Magnetic moments of Cu2CoVF7 (Imma)

The starting structure is that of Na2NiVF7 (Imma), with Ni replaced by Co, and Na replaced by Cu.

VASP relaxed the atoms and the lattice in PBE+U, with PBE PAW potentials (F, V_pv, Co, Cu), a 520 eV cutoff, Gaussian smearing of 0.05 eV, U = 3.25 eV on V d, U = 3.32 eV on Co d and 4×4×4 k-points along the computed cell's own vectors. r2SCAN was run once at that geometry, with no U, from the same starting spins. The spins are collinear and spin–orbit coupling is left out, so no moment has an orbital part. An atom's moment is the part within a sphere round it, so the atoms' moments needn't add up to the cell's. In a test, such moments on V to Ni lay typically 0.2 to 0.4 μB from measured ordered moments. In a test, a search of spin orders like the one below ended with antiparallel spins for three in four known antiferromagnets, and with parallel ones for seven in eight ferromagnets.

Computing times, on virtual CPUs of a shared server
Method | k-points | Work | Runs | Total CPU time
PBE+U (VASP) | 4×4×4 | 1 cell of 22 atoms, relaxed | 7 | 49 h
r2SCAN (VASP) | 4×4×4 | 1 cell of 22 atoms, fixed geometry | 1 | 11 h
A total includes any relaxation, mostly from another method's geometry, and further runs for band edges, spin states, other properties or references, whose cells and meshes can differ.

A machine-learned potential finds that the relaxed structure, once disturbed, distorts and gains about 28 meV per atom or more. The PBE+U formation energy is against the pure elements, each relaxed by the same method but with no U on V or Co. It includes the fitted corrections of Wang et al. (2021) that the Materials Project uses: −0.462 eV for each F, −1.700 eV for each V and −1.638 eV for each Co. In a test on known compounds, such values lay typically 0.05 eV per atom from measured enthalpies, and over 0.18 in one case of ten. It doesn't show whether the crystal is stable against other compounds.

The crystal is orthorhombic, Imma (No. 74), with a = 7.573 Å, b = 10.668 Å, c = 7.101 Å. These and the sites are of the conventional cell, and the computed one has 22 atoms.

Element | Site | Position | Spin moment in PBE+U (μB) | Spin moment in r2SCAN (μB)
F | 4e | 0, 1/4, 0.1587 | 0.06 | 0.08
F | 8h | 0, 0.5802, 0.2380 | 0.00 | 0.00
F | 16j | 0.3116, 0.1232, 0.0400 | 0.03 | 0.04
V | 4b | 0, 0, 1/2 | −1.94 | −1.98
Co | 4c | 1/4, 1/4, 1/4 | 2.80 | 2.77
Cu | 4d | 1/4, 1/4, 3/4 | 0.00 | 0.01
Cu | 4a | 0, 0, 0 | 0.04 | 0.11

Net spin moment of the 22-atom cell: PBE+U gives 2.00 μB, r2SCAN gives 2.00 μB
Formation energy: PBE+U gives −2.161 eV/atom
Volume: PBE+U gives 13.04 Å³ per atom

In PBE+U the state given has antiparallel spins that don't cancel, and a gap at the computed k-points. Its spins started with sizes of 3 μB on V and 4 μB on Co. The crystal was first relaxed from a start with parallel spins, and two other patterns of signs were then tried at that geometry. The lower lay 6 meV per atom of Co or V below the first state, so it was relaxed in its turn and is the one given. The first had parallel spins, with a net moment of 10.00 μB for this cell. So small a difference leaves the true order open. The relaxation kept the symmetry of the atoms and their starting spins. Any distortions of under 0.02 Å were then averaged out.